Crystal record: Ba2Zn2SiGa (P-6m2)

This crystal was built from Ba2Zn2SiSn (P-6m2) by replacing Sn by Ga.

Structure relaxed by r2SCAN in our DFT code. Relaxed separately: PBEsol (our DFT code).

Computing times, on virtual CPUs of a shared AMD EPYC server
Method | k-points | One run
r2SCAN (our DFT code) | 10×10×4 | 44 s on 1 CPU
PBEsol (our DFT code) | 10×10×4 | 37 s on 1 CPU
mBEEF (VASP) | 10×10×4 | not given
r2SCAN+SOC (our DFT code) | 10×10×4 | 86 s on 1 CPU
HSE06 (our DFT code) | 8×8×3 | 46 s on 4 CPUs
HSEsol (our DFT code) | 8×8×3 | 45 s on 4 CPUs
One run is the wall time to compute the 6-atom cell from scratch, at fixed geometry with those k-points, plus any analysis of its bands, orbitals and charges, which differs between methods.

The plasma energy is the unscreened one, from the bands' slopes on the Fermi surface, which was sampled on a fine grid of its own, and not on the k-mesh. It is not the plasmon's energy, which is shifted by transitions between bands. Among metals that have been measured, Drude fits to optical data mostly come within 10% of such values for simple and noble metals. They are up to about 40% lower for transition metals and their compounds, and lower still for strongly correlated ones. The mean over directions is a root mean square, and can be far from the value in any one direction: here the values in the basal plane and along c differ by a factor of up to 6.2. In so anisotropic a metal, the value for the direction that conducts least is rough, and can be off twofold or more. The resistivity is only the part that phonons cause in a perfect, ordered crystal, by the Boltzmann equation with harmonic phonons and no thermal expansion. In tests, half of 74 compounds measured 1.1 to 2 times r2SCAN's value, or 1.2 to 2.1 times PBEsol's, in part from their defects. A quarter measured more, carbides often several times as much, and a few about a third less than was computed. The mean over directions is the inverse of the mean conductivity, and is near a polycrystal's value.

The crystal is hexagonal, P-6m2 (No. 187), with a = 4.371 Å, c = 10.077 Å. Its sites are Si 1e (2/3, 1/3, 0); Zn 1c (1/3, 2/3, 0), 1f (2/3, 1/3, 1/2); Ga 1d (1/3, 2/3, 1/2); Ba 2g (0, 0, 0.2426).

Method | Formation energy (eV/atom) | Volume per atom (Å³) | Resistivity from phonons at 300 K (mean over directions), in μΩ cm | Drude plasma energy (mean over directions), in eV
r2SCAN | −0.414 | 27.78 | 68.0 | 3.24
PBEsol | −0.347 | 26.63 | 61.3 | 3.24

It has no band gap in r2SCAN. It has none in HSE06 or HSEsol either.

At 0 K, r2SCAN finds no imaginary vibration in a supercell of 108 atoms.